Relaxed structures: Hf2VC3

In Hf2VC3, one C atom in 15 (next to 2 Hf and 4 V) was replaced by B or P. All runs used one cell of 30 atoms, in which the atoms and the lattice relaxed.

Hf2VC3 (I4/mmm), relaxed in r2SCAN:
{"group": "I4/mmm", "cell": {"a": 3.196, "c": 13.385}, "sites": [["C", "2b", 0, 0, 0.5], ["C", "4e", 0, 0, 0.1596], ["Hf", "4e", 0, 0, 0.3368], ["V", "2a", 0, 0, 0]]}

Hf2VC3 (I4/mmm), relaxed in HSE06:
{"group": "I4/mmm", "cell": {"a": 3.19, "c": 13.325}, "sites": [["C", "2b", 0, 0, 0.5], ["C", "4e", 0, 0, 0.1585], ["Hf", "4e", 0, 0, 0.3368], ["V", "2a", 0, 0, 0]]}

B substituting for C (next to 2 Hf and 4 V) in Hf2VC3 (I4/mmm), 1 in 15, relaxed in r2SCAN:
{"group": "I4/m", "cell": {"a": 7.169, "c": 13.425}, "sites": [["B", "2a", 0, 0, 0], ["C", "4e", 0, 0, 0.3378], ["C", "8h", 0.1012, 0.2892, 0.5], ["C", "16i", 0.1021, 0.2999, 0.1595], ["Hf", "4e", 0, 0, 0.167], ["Hf", "16i", 0.0996, 0.3012, 0.3365], ["V", "2b", 0, 0, 0.5], ["V", "8h", 0.1245, 0.3011, 0]]}

B substituting for C (next to 2 Hf and 4 V) in Hf2VC3 (I4/mmm), 1 in 15, relaxed in PBEsol:
{"group": "I4/m", "cell": {"a": 7.11, "c": 13.33}, "sites": [["B", "2a", 0, 0, 0], ["C", "4e", 0, 0, 0.3384], ["C", "8h", 0.1003, 0.2924, 0.5], ["C", "16i", 0.1014, 0.2998, 0.1594], ["Hf", "4e", 0, 0, 0.1677], ["Hf", "16i", 0.1001, 0.3011, 0.3362], ["V", "2b", 0, 0, 0.5], ["V", "8h", 0.1192, 0.305, 0]]}

B substituting for C (next to 2 Hf and 4 V) in Hf2VC3 (I4/mmm), 1 in 15, relaxed in HSE06:
{"group": "I4/m", "cell": {"a": 7.175, "c": 13.368}, "sites": [["B", "2a", 0, 0, 0], ["C", "4e", 0, 0, 0.3365], ["C", "8h", 0.0974, 0.2859, 0.5], ["C", "16i", 0.1039, 0.3, 0.158], ["Hf", "4e", 0, 0, 0.1653], ["Hf", "16i", 0.0985, 0.3008, 0.3355], ["V", "2b", 0, 0, 0.5], ["V", "8h", 0.1391, 0.306, 0]]}

P substituting for C (next to 2 Hf and 4 V) in Hf2VC3 (I4/mmm), 1 in 15, relaxed in r2SCAN:
{"group": "I4/m", "cell": {"a": 7.223, "c": 13.592}, "sites": [["C", "4e", 0, 0, 0.3383], ["C", "8h", 0.0969, 0.2844, 0.5], ["C", "16i", 0.1035, 0.3012, 0.1602], ["Hf", "4e", 0, 0, 0.1743], ["Hf", "16i", 0.0998, 0.3012, 0.3357], ["P", "2a", 0, 0, 0], ["V", "2b", 0, 0, 0.5], ["V", "8h", 0.1426, 0.3205, 0]]}

P substituting for C (next to 2 Hf and 4 V) in Hf2VC3 (I4/mmm), 1 in 15, relaxed in PBEsol:
{"group": "I4/m", "cell": {"a": 7.161, "c": 13.489}, "sites": [["C", "4e", 0, 0, 0.3395], ["C", "8h", 0.0991, 0.2875, 0.5], ["C", "16i", 0.1027, 0.3007, 0.16], ["Hf", "4e", 0, 0, 0.1751], ["Hf", "16i", 0.1003, 0.3013, 0.3358], ["P", "2a", 0, 0, 0], ["V", "2b", 0, 0, 0.5], ["V", "8h", 0.1366, 0.3212, 0]]}

P substituting for C (next to 2 Hf and 4 V) in Hf2VC3 (I4/mmm), 1 in 15, relaxed in HSE06:
{"group": "I4/m", "cell": {"a": 7.218, "c": 13.542}, "sites": [["C", "4e", 0, 0, 0.3384], ["C", "8h", 0.0955, 0.2816, 0.5], ["C", "16i", 0.1041, 0.3012, 0.159], ["Hf", "4e", 0, 0, 0.1738], ["Hf", "16i", 0.0994, 0.3009, 0.3353], ["P", "2a", 0, 0, 0], ["V", "2b", 0, 0, 0.5], ["V", "8h", 0.1474, 0.3212, 0]]}
